Relaxed structures: PbSi4C5

In PbSi4C5, every Pb atom was replaced by Ge or Hf. Each began in the structure of PbSi4C5, and the atoms and the lattice relaxed within its symmetry.

GeSi4C5 (I-4m2), held on the lattice of PbSi4C5, relaxed in PBEsol:
{"group": "I-4m2", "cell": {"a": 3.191, "c": 22.844}, "sites": [["C", "2a", 0, 0, 0], ["C", "4e", 0, 0, 0.1962], ["C", "4e", 0, 0, 0.4015], ["Ge", "2d", 0, 0.5, 0.75], ["Si", "4f", 0, 0.5, 0.1477], ["Si", "4f", 0, 0.5, 0.5492]]}
